Computed properties of ScHfRuCu (F-43m)

ScHfRuCu was modelled from ScHfRuCo (F-43m) by replacing Co by Cu.

r2SCAN: meta-GGA DFT, gave the structure
HSE06: hybrid DFT, relaxed for itself

Computing times, on virtual CPUs of a shared Intel Xeon server
Method | k-points | One run
r2SCAN | 11×11×11 | 56 s on 1 CPU
r2SCAN+rVV10 | 11×11×11 | 40 s on 1 CPU
HSE06 | 9×9×9 | 1.7 min on 6 CPUs
HISS+SOC | 9×9×9 | 3.4 min on 16 CPUs
One run is the wall time to compute the 4-atom cell from scratch, at fixed geometry with those k-points, plus any analysis of its bands, orbitals and charges, which differs between methods.

The plasma energy is the unscreened one, from the bands' slopes on the Fermi surface, which was sampled on a fine grid of its own, and not on the k-mesh. It is not the plasmon's energy, which is shifted by transitions between bands. Among metals that have been measured, Drude fits to optical data mostly come within 10% of such values for simple and noble metals. They are up to about 40% lower for transition metals and their compounds, and lower still for strongly correlated ones. Spin-orbit coupling can matter with Hf: in tests on metals with 5d elements, it lowered the plasma energy by 5% typically and 17% at most. The resistivity is only the part that phonons cause in a perfect, ordered crystal, by the Boltzmann equation with harmonic phonons and no thermal expansion. In tests, half of 74 compounds measured 1.1 to 2 times r2SCAN's value, or 1.2 to 2.1 times PBEsol's, in part from their defects. A quarter measured more, carbides often several times as much, and a few about a third less than was computed. Spin-orbit coupling is left out, and can matter with Hf: in tests with Ta, W, Re, Ir and Pt, leaving it out put the resistivity 4 to 36% low. HSE06 tends to make a metal's bands too wide and its moments too large, so a GGA is often nearer to measurement.

The crystal is cubic (F-43m). Its primitive cell in extended XYZ format, in Å:
4
Lattice="0 3.2214 3.2214 3.2214 0 3.2214 3.2214 3.2214 0" pbc="T T T"
Sc 0 0 0
Cu 4.832 4.832 4.832
Ru 1.611 1.611 1.611
Hf 3.221 3.221 3.221

Formation energy (eV/atom): r2SCAN gives −0.476, HSE06 gives −0.525
Volume per atom (Å³): r2SCAN gives 16.71, HSE06 gives 16.82
Resistivity from phonons at 300 K (mean over directions), in μΩ cm: r2SCAN gives 14.3
Drude plasma energy (mean over directions), in eV: r2SCAN gives 4.67

It has no band gap in r2SCAN. It has none in HSE06 or HISS+SOC either.

At 0 K, r2SCAN finds no imaginary vibration in a supercell of 256 atoms.